Relaxed structures: Cd6SSe2Te3

In Cd6SSe2Te3, every Cd atom was replaced by Zn or Hg. Each began in the structure of Cd6SSe2Te3, and the atoms and the lattice relaxed within its symmetry.

Cd6SSe2Te3 (P3m1), relaxed in r2SCAN:
{"group": "P3m1", "cell": {"a": 4.459, "c": 21.848}, "sites": [["Cd", "1a", 0, 0, 0.1622], ["Cd", "1a", 0, 0, 0.4992], ["Cd", "1a", 0, 0, 0.8366], ["Cd", "1c", "2/3", "1/3", 0.341], ["Cd", "1c", "2/3", "1/3", 0.6787], ["Cd", "1c", "2/3", "1/3", 0.9826], ["S", "1a", 0, 0, 0.9532], ["Se", "1c", "2/3", "1/3", 0.4626], ["Se", "1c", "2/3", "1/3", 0.8003], ["Te", "1a", 0, 0, 0.2916], ["Te", "1a", 0, 0, 0.6293], ["Te", "1c", "2/3", "1/3", 0.1128]]}

Cd6SSe2Te3 (P3m1), relaxed in PBEsol:
{"group": "P3m1", "cell": {"a": 4.415, "c": 21.652}, "sites": [["Cd", "1a", 0, 0, 0.1623], ["Cd", "1a", 0, 0, 0.4992], ["Cd", "1a", 0, 0, 0.8367], ["Cd", "1c", "2/3", "1/3", 0.3409], ["Cd", "1c", "2/3", "1/3", 0.6786], ["Cd", "1c", "2/3", "1/3", 0.9827], ["S", "1a", 0, 0, 0.9535], ["Se", "1c", "2/3", "1/3", 0.4625], ["Se", "1c", "2/3", "1/3", 0.8002], ["Te", "1a", 0, 0, 0.2914], ["Te", "1a", 0, 0, 0.6291], ["Te", "1c", "2/3", "1/3", 0.1128]]}

Zn6SSe2Te3 (P3m1), relaxed in r2SCAN:
{"group": "P3m1", "cell": {"a": 4.134, "c": 20.344}, "sites": [["S", "1a", 0, 0, 0.9522], ["Se", "1c", "2/3", "1/3", 0.4618], ["Se", "1c", "2/3", "1/3", 0.7991], ["Te", "1a", 0, 0, 0.2919], ["Te", "1a", 0, 0, 0.6293], ["Te", "1c", "2/3", "1/3", 0.1136], ["Zn", "1a", 0, 0, 0.1627], ["Zn", "1a", 0, 0, 0.4992], ["Zn", "1a", 0, 0, 0.8371], ["Zn", "1c", "2/3", "1/3", 0.3412], ["Zn", "1c", "2/3", "1/3", 0.6786], ["Zn", "1c", "2/3", "1/3", 0.9833]]}

Zn6SSe2Te3 (P3m1), relaxed in PBEsol:
{"group": "P3m1", "cell": {"a": 4.103, "c": 20.209}, "sites": [["S", "1a", 0, 0, 0.9524], ["Se", "1c", "2/3", "1/3", 0.4618], ["Se", "1c", "2/3", "1/3", 0.7993], ["Te", "1a", 0, 0, 0.2917], ["Te", "1a", 0, 0, 0.6292], ["Te", "1c", "2/3", "1/3", 0.1134], ["Zn", "1a", 0, 0, 0.1627], ["Zn", "1a", 0, 0, 0.4992], ["Zn", "1a", 0, 0, 0.8372], ["Zn", "1c", "2/3", "1/3", 0.3412], ["Zn", "1c", "2/3", "1/3", 0.6787], ["Zn", "1c", "2/3", "1/3", 0.9832]]}

Hg6SSe2Te3 (P3m1), relaxed in r2SCAN:
{"group": "P3m1", "cell": {"a": 4.48, "c": 22.022}, "sites": [["Hg", "1a", 0, 0, 0.1631], ["Hg", "1a", 0, 0, 0.4999], ["Hg", "1a", 0, 0, 0.8362], ["Hg", "1c", "2/3", "1/3", 0.3406], ["Hg", "1c", "2/3", "1/3", 0.6778], ["Hg", "1c", "2/3", "1/3", 0.984], ["S", "1a", 0, 0, 0.9535], ["Se", "1c", "2/3", "1/3", 0.4617], ["Se", "1c", "2/3", "1/3", 0.7991], ["Te", "1a", 0, 0, 0.2913], ["Te", "1a", 0, 0, 0.6289], ["Te", "1c", "2/3", "1/3", 0.1138]]}

Hg6SSe2Te3 (P3m1), relaxed in PBEsol:
{"group": "P3m1", "cell": {"a": 4.439, "c": 21.822}, "sites": [["Hg", "1a", 0, 0, 0.1631], ["Hg", "1a", 0, 0, 0.4998], ["Hg", "1a", 0, 0, 0.8363], ["Hg", "1c", "2/3", "1/3", 0.3405], ["Hg", "1c", "2/3", "1/3", 0.6778], ["Hg", "1c", "2/3", "1/3", 0.9839], ["S", "1a", 0, 0, 0.9538], ["Se", "1c", "2/3", "1/3", 0.4617], ["Se", "1c", "2/3", "1/3", 0.7992], ["Te", "1a", 0, 0, 0.2912], ["Te", "1a", 0, 0, 0.6288], ["Te", "1c", "2/3", "1/3", 0.1138]]}

Hg6SSe2Te3 (P3m1), held on the lattice of Cd6SSe2Te3, relaxed in r2SCAN:
{"group": "P3m1", "cell": {"a": 4.459, "c": 21.849}, "sites": [["Hg", "1a", 0, 0, 0.163], ["Hg", "1a", 0, 0, 0.4998], ["Hg", "1a", 0, 0, 0.8361], ["Hg", "1c", "2/3", "1/3", 0.3406], ["Hg", "1c", "2/3", "1/3", 0.6778], ["Hg", "1c", "2/3", "1/3", 0.9836], ["S", "1a", 0, 0, 0.9538], ["Se", "1c", "2/3", "1/3", 0.4619], ["Se", "1c", "2/3", "1/3", 0.7995], ["Te", "1a", 0, 0, 0.2913], ["Te", "1a", 0, 0, 0.629], ["Te", "1c", "2/3", "1/3", 0.1137]]}

Hg6SSe2Te3 (P3m1), held on the lattice of Cd6SSe2Te3, relaxed in PBEsol:
{"group": "P3m1", "cell": {"a": 4.415, "c": 21.652}, "sites": [["Hg", "1a", 0, 0, 0.1629], ["Hg", "1a", 0, 0, 0.4998], ["Hg", "1a", 0, 0, 0.8362], ["Hg", "1c", "2/3", "1/3", 0.3406], ["Hg", "1c", "2/3", "1/3", 0.6781], ["Hg", "1c", "2/3", "1/3", 0.9831], ["S", "1a", 0, 0, 0.9541], ["Se", "1c", "2/3", "1/3", 0.462], ["Se", "1c", "2/3", "1/3", 0.7996], ["Te", "1a", 0, 0, 0.2912], ["Te", "1a", 0, 0, 0.6289], ["Te", "1c", "2/3", "1/3", 0.1134]]}
